Relaxed structures: Hf2ZrTiO8

One point defect at a time was put into Hf2ZrTiO8: O vacancy (next to 2 Hf and 1 Ti); O vacancy (next to 3 Hf and 1 Zr). The perfect cell has 24 atoms. Its lattice was held, and the atoms relaxed.

A neutral O vacancy (next to 2 Hf and 1 Ti) in Hf2ZrTiO8 (Pm), 24-atom cell, relaxed in PBEsol (Quantum ESPRESSO):
23
Lattice="5.3308 3.3989 0.0011 5.3308 -3.3989 0.0011 -3.4417 0 -7.3397" pbc="T T T"
O 2.615 -1.761 -7.107
O 2.615 1.761 -7.107
Ti 1.7 0 -6.955
Ti 6.959 0 -7.037
Hf 4.247 -1.73 -5.852
Hf 4.247 1.73 -5.852
O 3.163 0 -5.613
O 0.399 0 -5.499
O 5.802 0 -5.502
O 4.673 -1.713 -3.76
O 4.673 1.713 -3.76
O 1.924 -1.714 -3.695
O 1.924 1.714 -3.695
Hf 0.806 0 -3.384
Hf 6.13 0 -3.379
Zr 3.376 -1.7 -2.123
Zr 3.376 1.7 -2.123
O 2.239 0 -1.889
O 7.563 0 -1.85
O -0.485 0 -1.749
O 4.865 0 -1.718
O 3.62 -1.671 -0.066
O 3.62 1.671 -0.066
